Cu4Zn2Sn2Se3STe4 (Cm)

Cu4Zn2Sn2Se3STe4 was built from Cu2ZnSnSe2Te2 (Fmm2) by replacing 25% of the Se by S in an ordered pattern.

How was it computed?
r2SCAN: meta-GGA DFT (VASP), gave the structure
HSE06: hybrid DFT (VASP), at the r2SCAN geometry
PBEsol: plane-wave DFT (VASP), relaxed for itself

Computing times, on virtual CPUs of a shared Intel Xeon server
Method | k-points | One run
r2SCAN (VASP) | 4×4×4 | not given
r2SCAN (GPAW) | 4×4×4 | 11 min on 8 CPUs
PBEsol (VASP) | 4×4×4 | not given
MS-PBEl (VASP) | 4×4×4 | not given
HSE06 (VASP) | 4×4×4 | not given
One run is the wall time to compute the 16-atom cell from scratch, at fixed geometry with those k-points, plus any analysis of its bands, orbitals and charges, which differs between methods. HSE06 (VASP) takes its exact exchange from every second k-point along each axis.

Spin-orbit coupling is left out of the properties listed below, though the crystal holds Te. The formation energy's elemental references include the S8 molecule.

What does the calculation predict?
Band gap (eV): r2SCAN gives 0.00, HSE06 gives 0.29, PBEsol gives 0.00
Formation energy (eV/atom): r2SCAN gives −0.361, PBEsol gives −0.259
Volume per atom (Å³): r2SCAN gives 25.38, PBEsol gives 24.85

It has no band gap in r2SCAN.

What is known of its stability?
At 0 K, the machine-learned potential PET-MAD-S 1.6 finds no imaginary vibration at the zone centre.

Where are the atoms?
data_Cu4Zn2Sn2Se3STe4
_symmetry_space_group_name_H-M 'Cm'
_symmetry_Int_Tables_number 8
_cell_length_a 11.741
_cell_length_b 8.376
_cell_length_c 8.259
_cell_angle_alpha 90
_cell_angle_beta 90.04
_cell_angle_gamma 90
loop_
_atom_site_label
_atom_site_fract_x
_atom_site_fract_y
_atom_site_fract_z
Cu1 0.4983 0.2499 0.7509
Cu2 0.0069 0.2359 0.249
Zn1 0.7279 0 0.4982
Zn2 0.2239 0 0.0084
S1 0.1067 0 0.2453
Se1 0.6032 0 0.7421
Se2 0.1029 0 0.7563
Se3 0.6022 0 0.255
Sn1 0.2316 0 0.4945
Sn2 0.7332 0 0.9994
Te1 0.3748 0.263 0.4973
Te2 0.374 0.2363 0.0032